Relaxed structures: SnGeSi4

In SnGeSi4, one Sn atom in 6 was replaced by Ga or In. All runs used one cell of 36 atoms, in which the atoms and the lattice relaxed.

SnGeSi4 (P-3m1), relaxed in HSE06:
{"group": "P-3m1", "cell": {"a": 3.994, "c": 19.715}, "sites": [["Ge", "2d", "1/3", "2/3", 0.718], ["Si", "2c", 0, 0, 0.0599], ["Si", "2c", 0, 0, 0.4401], ["Si", "2d", "1/3", "2/3", 0.0969], ["Si", "2d", "1/3", "2/3", 0.5969], ["Sn", "2d", "1/3", "2/3", 0.2284]]}

Ga substituting for Sn in SnGeSi4 (P-3m1), 1 in 6, relaxed in r2SCAN:
{"group": "P31m", "cell": {"a": 6.867, "c": 19.746}, "sites": [["Ga", "1a", 0, 0, 0.7751], ["Ge", "1a", 0, 0, 0.2833], ["Ge", "2b", "1/3", "2/3", 0.283], ["Ge", "3c", 0, 0.6885, 0.7199], ["Si", "1a", 0, 0, 0.4041], ["Si", "1a", 0, 0, 0.8976], ["Si", "2b", "1/3", "2/3", 0.4037], ["Si", "2b", "1/3", "2/3", 0.9021], ["Si", "3c", 0, 0.331, 0.9383], ["Si", "3c", 0, 0.3329, 0.058], ["Si", "3c", 0, 0.3338, 0.5612], ["Si", "3c", 0, 0.3339, 0.4415], ["Si", "3c", 0, 0.6665, 0.0955], ["Si", "3c", 0, 0.6679, 0.5992], ["Sn", "2b", "1/3", "2/3", 0.7707], ["Sn", "3c", 0, 0.6668, 0.2269]]}

Ga substituting for Sn in SnGeSi4 (P-3m1), 1 in 6, relaxed in PBEsol:
{"group": "P31m", "cell": {"a": 6.849, "c": 19.714}, "sites": [["Ga", "1a", 0, 0, 0.7762], ["Ge", "1a", 0, 0, 0.2835], ["Ge", "2b", "1/3", "2/3", 0.2831], ["Ge", "3c", 0, 0.69, 0.7199], ["Si", "1a", 0, 0, 0.4045], ["Si", "1a", 0, 0, 0.8982], ["Si", "2b", "1/3", "2/3", 0.4039], ["Si", "2b", "1/3", "2/3", 0.902], ["Si", "3c", 0, 0.3312, 0.9382], ["Si", "3c", 0, 0.333, 0.0579], ["Si", "3c", 0, 0.3339, 0.5613], ["Si", "3c", 0, 0.3341, 0.4415], ["Si", "3c", 0, 0.6666, 0.0952], ["Si", "3c", 0, 0.6678, 0.599], ["Sn", "2b", "1/3", "2/3", 0.7706], ["Sn", "3c", 0, 0.6669, 0.2265]]}

Ga substituting for Sn in SnGeSi4 (P-3m1), 1 in 6, relaxed in HSE06:
{"group": "P31m", "cell": {"a": 6.863, "c": 19.746}, "sites": [["Ga", "1a", 0, 0, 0.7759], ["Ge", "1a", 0, 0, 0.2831], ["Ge", "2b", "1/3", "2/3", 0.2828], ["Ge", "3c", 0, 0.6882, 0.7196], ["Si", "1a", 0, 0, 0.4041], ["Si", "1a", 0, 0, 0.8985], ["Si", "2b", "1/3", "2/3", 0.4036], ["Si", "2b", "1/3", "2/3", 0.9022], ["Si", "3c", 0, 0.3312, 0.9386], ["Si", "3c", 0, 0.3331, 0.0582], ["Si", "3c", 0, 0.3338, 0.5609], ["Si", "3c", 0, 0.3339, 0.4413], ["Si", "3c", 0, 0.6666, 0.0956], ["Si", "3c", 0, 0.6677, 0.5987], ["Sn", "2b", "1/3", "2/3", 0.7709], ["Sn", "3c", 0, 0.6668, 0.2268]]}

In substituting for Sn in SnGeSi4 (P-3m1), 1 in 6, relaxed in r2SCAN:
{"group": "P31m", "cell": {"a": 6.89, "c": 19.868}, "sites": [["Ge", "1a", 0, 0, 0.2829], ["Ge", "2b", "1/3", "2/3", 0.2826], ["Ge", "3c", 0, 0.6739, 0.7162], ["In", "1a", 0, 0, 0.7774], ["Si", "1a", 0, 0, 0.4027], ["Si", "1a", 0, 0, 0.9058], ["Si", "2b", "1/3", "2/3", 0.4027], ["Si", "2b", "1/3", "2/3", 0.903], ["Si", "3c", 0, 0.3329, 0.5589], ["Si", "3c", 0, 0.3332, 0.4399], ["Si", "3c", 0, 0.3334, 0.9411], ["Si", "3c", 0, 0.3348, 0.0601], ["Si", "3c", 0, 0.6657, 0.5964], ["Si", "3c", 0, 0.6674, 0.0972], ["Sn", "2b", "1/3", "2/3", 0.771], ["Sn", "3c", 0, 0.6671, 0.2278]]}

In substituting for Sn in SnGeSi4 (P-3m1), 1 in 6, relaxed in PBEsol:
{"group": "P31m", "cell": {"a": 6.868, "c": 19.838}, "sites": [["Ge", "1a", 0, 0, 0.2832], ["Ge", "2b", "1/3", "2/3", 0.2827], ["Ge", "3c", 0, 0.6758, 0.7161], ["In", "1a", 0, 0, 0.7787], ["Si", "1a", 0, 0, 0.4031], ["Si", "1a", 0, 0, 0.9066], ["Si", "2b", "1/3", "2/3", 0.4029], ["Si", "2b", "1/3", "2/3", 0.903], ["Si", "3c", 0, 0.3329, 0.5589], ["Si", "3c", 0, 0.3333, 0.4399], ["Si", "3c", 0, 0.334, 0.9411], ["Si", "3c", 0, 0.335, 0.0601], ["Si", "3c", 0, 0.6658, 0.5961], ["Si", "3c", 0, 0.6676, 0.0969], ["Sn", "2b", "1/3", "2/3", 0.7712], ["Sn", "3c", 0, 0.6673, 0.2273]]}

In substituting for Sn in SnGeSi4 (P-3m1), 1 in 6, relaxed in HSE06:
{"group": "P31m", "cell": {"a": 6.884, "c": 19.862}, "sites": [["Ge", "1a", 0, 0, 0.2827], ["Ge", "2b", "1/3", "2/3", 0.2824], ["Ge", "3c", 0, 0.6741, 0.7162], ["In", "1a", 0, 0, 0.7779], ["Si", "1a", 0, 0, 0.4028], ["Si", "1a", 0, 0, 0.9062], ["Si", "2b", "1/3", "2/3", 0.4027], ["Si", "2b", "1/3", "2/3", 0.9031], ["Si", "3c", 0, 0.3328, 0.5588], ["Si", "3c", 0, 0.3332, 0.4398], ["Si", "3c", 0, 0.3336, 0.9412], ["Si", "3c", 0, 0.3349, 0.0601], ["Si", "3c", 0, 0.6657, 0.5961], ["Si", "3c", 0, 0.6675, 0.0972], ["Sn", "2b", "1/3", "2/3", 0.7713], ["Sn", "3c", 0, 0.6672, 0.2276]]}
